Relaxed structures: Mg17La2

In Mg17La2, one Mg atom in 34 (12-fold site) was replaced by Zn, Cd or In. All runs used one cell of 38 atoms, in which the atoms and the lattice relaxed.

Mg17La2 (P63/mmc), relaxed in PBE (VASP):
{"group": "P6_3/mmc", "cell": {"a": 10.355, "c": 10.154}, "sites": [["La", "2b", 0, 0, 0.25], ["La", "2d", "1/3", "2/3", 0.75], ["Mg", "4f", "1/3", "2/3", 0.1002], ["Mg", "6g", 0, 0.5, 0], ["Mg", "12j", 0.0354, 0.3643, 0.25], ["Mg", "12k", 0.1624, 0.3248, 0.5213]]}

Zn substituting for Mg (12-fold site) in Mg17La2 (P63/mmc), 1 in 34, relaxed in PBE (VASP):
38
Lattice="0 0 10.0964 10.3102 -0.0125 0 -5.166 8.9586 0" pbc="T T T"
Mg -2.578 4.485 0.003
Mg -0.045 8.949 0.065
Mg 7.779 1.442 0.226
Mg 5.154 6.042 0.236
Mg 2.534 1.447 0.305
Mg -0.004 5.965 1.013
La 0.057 0.004 2.524
La 5.122 2.941 2.524
Mg -1.53 3.266 2.524
Mg 1.472 3.319 2.524
Mg 3.085 6.015 2.524
Mg -3.003 6.094 2.524
Mg 1.533 8.607 2.524
Zn -1.592 8.673 2.524
Mg -0.004 5.965 4.036
Mg 2.534 1.447 4.743
Mg 7.779 1.442 4.822
Mg 5.154 6.042 4.812
Mg -2.578 4.485 5.046
Mg -0.045 8.949 4.983
Mg 2.58 4.465 5.05
Mg -2.65 7.521 5.215
Mg 0.002 2.878 5.264
Mg 2.622 7.493 5.27
Mg 5.15 2.964 6.056
Mg 3.565 0.291 7.572
Mg 6.704 0.31 7.572
Mg 2.071 2.918 7.572
Mg 8.237 2.93 7.572
Mg 3.649 5.679 7.572
Mg 6.676 5.702 7.572
La -0.004 5.96 7.572
La 5.136 8.935 7.572
Mg 5.15 2.964 9.088
Mg 0.002 2.878 9.881
Mg -2.65 7.521 9.93
Mg 2.622 7.493 9.875
Mg 2.58 4.465 10.095

Cd substituting for Mg (12-fold site) in Mg17La2 (P63/mmc), 1 in 34, relaxed in PBE (VASP):
38
Lattice="0 0 10.131 10.3373 -0.0045 0 -5.1725 8.9654 0" pbc="T T T"
Mg -2.584 4.485 0.001
Mg 2.591 4.475 0.001
Mg -0.016 8.958 0.02
Mg 7.806 1.454 0.22
Mg 5.169 6.055 0.223
Mg 2.529 1.455 0.253
Mg 0.001 5.968 1.012
La 0.017 0.005 2.533
La 5.156 2.985 2.533
Mg -1.527 3.269 2.533
Mg 1.492 3.304 2.533
Mg -3.067 6.05 2.533
Mg 3.098 6.022 2.533
Mg 1.57 8.636 2.533
Cd -1.587 8.662 2.533
Mg 0.001 5.968 4.053
Mg 2.529 1.455 4.813
Mg 7.806 1.454 4.845
Mg 5.169 6.055 4.843
Mg -0.016 8.958 5.045
Mg -2.584 4.485 5.065
Mg 2.591 4.475 5.065
Mg 0.001 2.893 5.279
Mg -2.652 7.514 5.27
Mg 2.642 7.506 5.283
Mg 5.168 2.977 6.079
Mg 3.58 0.312 7.598
Mg 6.743 0.315 7.598
Mg 2.068 2.939 7.598
Mg 8.267 2.941 7.598
Mg 3.653 5.693 7.598
Mg 6.685 5.694 7.598
La -0.003 5.971 7.598
La 5.163 8.951 7.598
Mg 5.168 2.977 9.118
Mg 0.001 2.893 9.917
Mg -2.652 7.514 9.927
Mg 2.642 7.506 9.913

In substituting for Mg (12-fold site) in Mg17La2 (P63/mmc), 1 in 34, relaxed in PBE (VASP):
38
Lattice="0 0 10.1339 10.3464 -0.0081 0 -5.1802 8.9769 0" pbc="T T T"
Mg -2.589 4.488 0.002
Mg 2.597 4.479 0.005
Mg 2.521 1.459 0.211
Mg 7.805 1.458 0.227
Mg 5.171 6.062 0.224
Mg 0 5.972 1.011
La 0.023 0.011 2.533
La 5.153 2.974 2.533
Mg -1.523 3.279 2.533
Mg 1.497 3.3 2.533
Mg -3.084 6.044 2.533
Mg 3.102 6.025 2.533
Mg 1.572 8.637 2.533
In -1.611 8.691 2.533
Mg 0 5.972 4.056
Mg 7.805 1.458 4.84
Mg 5.171 6.062 4.843
Mg 2.521 1.459 4.856
Mg -2.589 4.488 5.065
Mg 2.597 4.479 5.062
Mg -0.007 8.963 5.071
Mg -0.006 2.9 5.277
Mg -2.651 7.51 5.305
Mg 2.644 7.514 5.281
Mg 5.173 2.979 6.084
Mg 3.592 0.334 7.6
Mg 6.77 0.315 7.6
Mg 8.276 2.94 7.6
Mg 2.061 2.958 7.6
Mg 3.649 5.704 7.6
Mg 6.669 5.669 7.6
La -0.009 5.979 7.6
La -5.172 8.965 7.6
Mg 5.173 2.979 9.117
Mg -0.006 2.9 9.924
Mg -2.651 7.51 9.895
Mg 2.644 7.514 9.92
Mg -0.007 8.963 10.129
